Relaxed structures: LuH2

Superlattices of LuH2 and YH2 were built with (001) interfaces. Each has n planes of Lu and then n of Y, and n was varied. Each stands free: its atoms and lattice relaxed, so the two kinds of layer share one in-plane lattice. The two pure crystals are given unstrained, in the same structure.

LuH2 (Fm-3m), relaxed in rMS-RPBEl (VASP):
{"group": "Fm-3m", "cell": {"a": 5.01}, "sites": [["H", "8c", 0.25, 0.25, 0.25], ["Lu", "4a", 0, 0, 0]]}

LuH2 (Fm-3m), relaxed in r2SCAN+D3(BJ)-ATM (our DFT code):
{"group": "Fm-3m", "cell": {"a": 4.976}, "sites": [["H", "8c", 0.25, 0.25, 0.25], ["Lu", "4a", 0, 0, 0]]}

LuH2 (Fm-3m), relaxed in HISS+SOC (our DFT code):
{"group": "Fm-3m", "cell": {"a": 5.008}, "sites": [["H", "8c", 0.25, 0.25, 0.25], ["Lu", "4a", 0, 0, 0]]}

YLuH4 (P4/mmm), 1 + 1 superlattice, relaxed in PBEsol (our DFT code):
{"group": "P4/mmm", "cell": {"a": 3.57, "c": 5.069}, "sites": [["H", "4i", 0, 0.5, 0.2601], ["Lu", "1d", 0.5, 0.5, 0.5], ["Y", "1a", 0, 0, 0]]}

YLuH4 (P4/mmm), 1 + 1 superlattice, relaxed in WC (GPAW):
{"group": "P4/mmm", "cell": {"a": 3.567, "c": 5.062}, "sites": [["H", "4i", 0, 0.5, 0.2596], ["Lu", "1d", 0.5, 0.5, 0.5], ["Y", "1a", 0, 0, 0]]}

YLuH4 (P4/mmm), 1 + 1 superlattice, relaxed in rMS-RPBEl (VASP):
{"group": "P4/mmm", "cell": {"a": 3.618, "c": 5.11}, "sites": [["H", "4i", 0, 0.5, 0.2602], ["Lu", "1d", 0.5, 0.5, 0.5], ["Y", "1a", 0, 0, 0]]}

YLuH4 (P4/mmm), 1 + 1 superlattice, relaxed in r2SCAN+D3(BJ)-ATM (our DFT code):
{"group": "P4/mmm", "cell": {"a": 3.587, "c": 5.093}, "sites": [["H", "4i", 0, 0.5, 0.2609], ["Lu", "1d", 0.5, 0.5, 0.5], ["Y", "1a", 0, 0, 0]]}

YLuH4 (P4/mmm), 1 + 1 superlattice, relaxed in HISS+SOC (our DFT code):
{"group": "P4/mmm", "cell": {"a": 3.601, "c": 5.107}, "sites": [["H", "4i", 0, 0.5, 0.259], ["Lu", "1d", 0.5, 0.5, 0.5], ["Y", "1a", 0, 0, 0]]}

YLuH4 (P4/mmm), 1 + 1 superlattice, relaxed in HSE06 (our DFT code):
{"group": "P4/mmm", "cell": {"a": 3.608, "c": 5.117}, "sites": [["H", "4i", 0, 0.5, 0.2583], ["Lu", "1d", 0.5, 0.5, 0.5], ["Y", "1a", 0, 0, 0]]}

YLuH4 (P4/mmm), 1 + 1 superlattice, relaxed in optB88-vdW (CP2K):
{"group": "P4/mmm", "cell": {"a": 3.592, "c": 5.08}, "sites": [["H", "4i", 0, 0.5, 0.2605], ["Lu", "1d", 0.5, 0.5, 0.5], ["Y", "1a", 0, 0, 0]]}

YLuH4 (P4/nmm), 2 + 2 superlattice, relaxed in PBEsol (our DFT code):
{"group": "P4/nmm", "origin": 2, "cell": {"a": 3.568, "c": 10.152}, "sites": [["H", "2a", 0.25, 0.75, 0], ["H", "2b", 0.25, 0.75, 0.5], ["H", "4f", 0.25, 0.75, 0.2594], ["Lu", "2c", 0.25, 0.25, 0.6207], ["Y", "2c", 0.25, 0.25, 0.1293]]}

YLuH4 (P4/nmm), 2 + 2 superlattice, relaxed in WC (GPAW):
{"group": "P4/nmm", "origin": 2, "cell": {"a": 3.565, "c": 10.137}, "sites": [["H", "2a", 0.25, 0.75, 0], ["H", "2b", 0.25, 0.75, 0.5], ["H", "4f", 0.25, 0.75, 0.2589], ["Lu", "2c", 0.25, 0.25, 0.621], ["Y", "2c", 0.25, 0.25, 0.1291]]}

YLuH4 (P4/nmm), 2 + 2 superlattice, relaxed in r2SCAN+D3(BJ)-ATM (our DFT code):
{"group": "P4/nmm", "origin": 2, "cell": {"a": 3.586, "c": 10.198}, "sites": [["H", "2a", 0.25, 0.75, 0], ["H", "2b", 0.25, 0.75, 0.5], ["H", "4f", 0.25, 0.75, 0.2597], ["Lu", "2c", 0.25, 0.25, 0.6208], ["Y", "2c", 0.25, 0.25, 0.1292]]}

YLuH4 (P4/nmm), 2 + 2 superlattice, relaxed in optB88-vdW (CP2K):
{"group": "P4/nmm", "origin": 2, "cell": {"a": 3.59, "c": 10.168}, "sites": [["H", "2a", 0.25, 0.75, 0], ["H", "2b", 0.25, 0.75, 0.5], ["H", "4f", 0.25, 0.75, 0.2593], ["Lu", "2c", 0.25, 0.25, 0.6212], ["Y", "2c", 0.25, 0.25, 0.1289]]}

YH2 (Fm-3m), relaxed in WC (GPAW):
{"group": "Fm-3m", "cell": {"a": 5.142}, "sites": [["H", "8c", 0.25, 0.25, 0.25], ["Y", "4a", 0, 0, 0]]}

YH2 (Fm-3m), relaxed in rMS-RPBEl (VASP):
{"group": "Fm-3m", "cell": {"a": 5.225}, "sites": [["H", "8c", 0.25, 0.25, 0.25], ["Y", "4a", 0, 0, 0]]}

YH2 (Fm-3m), relaxed in r2SCAN+D3(BJ)-ATM (our DFT code):
{"group": "Fm-3m", "cell": {"a": 5.183}, "sites": [["H", "8c", 0.25, 0.25, 0.25], ["Y", "4a", 0, 0, 0]]}

YH2 (Fm-3m), relaxed in HISS+SOC (our DFT code):
{"group": "Fm-3m", "cell": {"a": 5.186}, "sites": [["H", "8c", 0.25, 0.25, 0.25], ["Y", "4a", 0, 0, 0]]}
